Magnetic moments of LiNiOF (P4/nmm)

The starting structure is Materials Project mp-753559.

VASP relaxed the atoms and the lattice in PBE+U, with PBE PAW potentials (Li_sv, O, F, Ni_pv), a 520 eV cutoff, Gaussian smearing of 0.05 eV, U = 6.2 eV on Ni d and 8×8×2 k-points along the computed cell's own vectors. r2SCAN was run once at that geometry, with no U, from the same starting spins. The spins are collinear and spin–orbit coupling is left out, so no moment has an orbital part. An atom's moment is the part within a sphere round it, so the atoms' moments needn't add up to the cell's. In a test, such moments on V to Ni lay typically 0.2 to 0.4 μB from measured ordered moments. In a test, a search of spin orders like the one below ended with antiparallel spins for three in four known antiferromagnets, and with parallel ones for seven in eight ferromagnets.

Computing times, on virtual CPUs of a shared Intel Xeon server
Method | k-points | Work | Runs | Total CPU time
PBE+U (VASP) | 8×8×2 | 1 cell of 16 atoms, relaxed | 6 | 1.7 h
r2SCAN (VASP) | 8×8×2 | 1 cell of 16 atoms, fixed geometry | 1 | 96 min
A total includes any relaxation, mostly from another method's geometry, and further runs for band edges, spin states, other properties or references, whose cells and meshes can differ.

The PBE+U formation energy is against the pure elements, each relaxed by the same method but with no U on Ni. It includes the fitted corrections of Wang et al. (2021) that the Materials Project uses: −0.687 eV for each O, −0.462 eV for each F and −2.541 eV for each Ni. In a test on known compounds, such values lay typically 0.05 eV per atom from measured enthalpies, and over 0.18 in one case of ten. It doesn't show whether the crystal is stable against other compounds.

The crystal is tetragonal (P4/nmm). Its 16-atom cell in POSCAR format:
LiNiOF
1.0
2.9551 0 0
0 2.9551 0
0 0 16.517
Li O F Ni
4 4 4 4
Direct
0 0.5 0.318
0.5 0 0.4409
0 0.5 0.5591
0.5 0 0.682
0.5 0 0.8063
0 0.5 0.936
0.5 0 0.064
0 0.5 0.1937
0.5 0 0.3218
0 0.5 0.44
0.5 0 0.56
0 0.5 0.6782
0 0.5 0.8087
0.5 0 0.9351
0 0.5 0.0649
0.5 0 0.1913

Spin moments in μB, in the same order of atoms:
PBE+U: 0.00 0.00 0.00 0.00 0.07 −0.10 −0.10 0.07 0.02 0.00 0.00 0.02 1.80 −1.79 −1.79 1.80
r2SCAN: 0.00 0.00 0.00 0.00 0.11 −0.16 −0.16 0.11 0.03 0.00 0.00 0.03 1.69 −1.67 −1.67 1.69

Net spin moment of the 16-atom cell: PBE+U gives 0.00 μB, r2SCAN gives 0.00 μB
Formation energy: PBE+U gives −2.182 eV/atom
Volume: PBE+U gives 9.01 Å³ per atom

In PBE+U the state given has antiparallel spins that cancel, and a gap at the computed k-points. Its spins started with sizes of 3 μB on Ni. The crystal was first relaxed from a start with parallel spins, and two other patterns of signs were then tried at that geometry. The lower lay 13 meV per atom of Ni below the first state, so it was relaxed in its turn and is the one given. The first had parallel spins, with a net moment of 8.00 μB for this cell. An order that wasn't tried may lie lower. The relaxation kept the symmetry of the atoms and their starting spins. Any distortions of under 0.02 Å were then averaged out.